Relaxed structures: CoNi2Ga

In CoNi2Ga, every Ga atom was replaced by Al, Zn or Ge. Each began in the structure of CoNi2Ga, and the atoms and the lattice relaxed within its symmetry.

CoNi2Ga (P4/mmm), spin-polarized, relaxed in MS-B86bl (VASP):
{"group": "P4/mmm", "cell": {"a": 3.608, "c": 3.495}, "sites": [["Co", "1a", 0, 0, 0], ["Ga", "1c", 0.5, 0.5, 0], ["Ni", "2e", 0, 0.5, 0.5]]}

CoNi2Ga (P4/mmm), spin-polarized, relaxed in r2SCAN+rVV10 (our DFT code):
{"group": "P4/mmm", "cell": {"a": 3.595, "c": 3.469}, "sites": [["Co", "1a", 0, 0, 0], ["Ga", "1c", 0.5, 0.5, 0], ["Ni", "2e", 0, 0.5, 0.5]]}

CoNi2Al (P4/mmm), spin-polarized, relaxed in PBEsol (VASP):
{"group": "P4/mmm", "cell": {"a": 3.514, "c": 3.537}, "sites": [["Al", "1c", 0.5, 0.5, 0], ["Co", "1a", 0, 0, 0], ["Ni", "2e", 0, 0.5, 0.5]]}

CoNi2Al (P4/mmm), spin-polarized, relaxed in LDA (our DFT code):
{"group": "P4/mmm", "cell": {"a": 3.471, "c": 3.502}, "sites": [["Al", "1c", 0.5, 0.5, 0], ["Co", "1a", 0, 0, 0], ["Ni", "2e", 0, 0.5, 0.5]]}

CoNi2Al (P4/mmm), spin-polarized, relaxed in MS-B86bl (VASP):
{"group": "P4/mmm", "cell": {"a": 3.607, "c": 3.467}, "sites": [["Al", "1c", 0.5, 0.5, 0], ["Co", "1a", 0, 0, 0], ["Ni", "2e", 0, 0.5, 0.5]]}

CoNi2Al (P4/mmm), spin-polarized, relaxed in r2SCAN+rVV10 (our DFT code):
{"group": "P4/mmm", "cell": {"a": 3.592, "c": 3.447}, "sites": [["Al", "1c", 0.5, 0.5, 0], ["Co", "1a", 0, 0, 0], ["Ni", "2e", 0, 0.5, 0.5]]}

CoNi2Zn (P4/mmm), spin-polarized, relaxed in PBEsol (VASP) (doubtful):
{"group": "P4/mmm", "cell": {"a": 3.547, "c": 3.494}, "sites": [["Co", "1a", 0, 0, 0], ["Ni", "2e", 0, 0.5, 0.5], ["Zn", "1c", 0.5, 0.5, 0]]}

CoNi2Zn (P4/mmm), spin-polarized, relaxed in LDA (our DFT code):
{"group": "P4/mmm", "cell": {"a": 3.495, "c": 3.458}, "sites": [["Co", "1a", 0, 0, 0], ["Ni", "2e", 0, 0.5, 0.5], ["Zn", "1c", 0.5, 0.5, 0]]}

CoNi2Zn (P4/mmm), spin-polarized, relaxed in MS-B86bl (VASP) (doubtful: it relaxed to a cell whose proportions differ from the given one's by over 8%):
{"group": "P4/mmm", "cell": {"a": 3.734, "c": 3.28}, "sites": [["Co", "1a", 0, 0, 0], ["Ni", "2e", 0, 0.5, 0.5], ["Zn", "1c", 0.5, 0.5, 0]]}

CoNi2Zn (P4/mmm), spin-polarized, relaxed in r2SCAN+rVV10 (our DFT code) (doubtful: it relaxed to a cell whose proportions differ from the given one's by over 8%):
{"group": "P4/mmm", "cell": {"a": 3.702, "c": 3.271}, "sites": [["Co", "1a", 0, 0, 0], ["Ni", "2e", 0, 0.5, 0.5], ["Zn", "1c", 0.5, 0.5, 0]]}

CoNi2Ge (P4/mmm), spin-polarized, relaxed in LDA (our DFT code):
{"group": "P4/mmm", "cell": {"a": 3.447, "c": 3.554}, "sites": [["Co", "1a", 0, 0, 0], ["Ge", "1c", 0.5, 0.5, 0], ["Ni", "2e", 0, 0.5, 0.5]]}

CoNi2Ge (P4/mmm), spin-polarized, relaxed in MS-B86bl (VASP):
{"group": "P4/mmm", "cell": {"a": 3.496, "c": 3.607}, "sites": [["Co", "1a", 0, 0, 0], ["Ge", "1c", 0.5, 0.5, 0], ["Ni", "2e", 0, 0.5, 0.5]]}

CoNi2Ge (P4/mmm), spin-polarized, relaxed in r2SCAN+rVV10 (our DFT code) (doubtful):
{"group": "P4/mmm", "cell": {"a": 3.597, "c": 3.475}, "sites": [["Co", "1a", 0, 0, 0], ["Ge", "1c", 0.5, 0.5, 0], ["Ni", "2e", 0, 0.5, 0.5]]}

CoNi2Al (P4/mmm), held on the lattice of CoNi2Ga, spin-polarized, relaxed in PBEsol (VASP):
{"group": "P4/mmm", "cell": {"a": 3.513, "c": 3.57}, "sites": [["Al", "1c", 0.5, 0.5, 0], ["Co", "1a", 0, 0, 0], ["Ni", "2e", 0, 0.5, 0.5]]}

CoNi2Al (P4/mmm), held on the lattice of CoNi2Ga, spin-polarized, relaxed in LDA (our DFT code):
{"group": "P4/mmm", "cell": {"a": 3.468, "c": 3.537}, "sites": [["Al", "1c", 0.5, 0.5, 0], ["Co", "1a", 0, 0, 0], ["Ni", "2e", 0, 0.5, 0.5]]}

CoNi2Al (P4/mmm), held on the lattice of CoNi2Ga, spin-polarized, relaxed in MS-B86bl (VASP):
{"group": "P4/mmm", "cell": {"a": 3.608, "c": 3.495}, "sites": [["Al", "1c", 0.5, 0.5, 0], ["Co", "1a", 0, 0, 0], ["Ni", "2e", 0, 0.5, 0.5]]}

CoNi2Al (P4/mmm), held on the lattice of CoNi2Ga, spin-polarized, relaxed in r2SCAN+rVV10 (our DFT code):
{"group": "P4/mmm", "cell": {"a": 3.595, "c": 3.469}, "sites": [["Al", "1c", 0.5, 0.5, 0], ["Co", "1a", 0, 0, 0], ["Ni", "2e", 0, 0.5, 0.5]]}
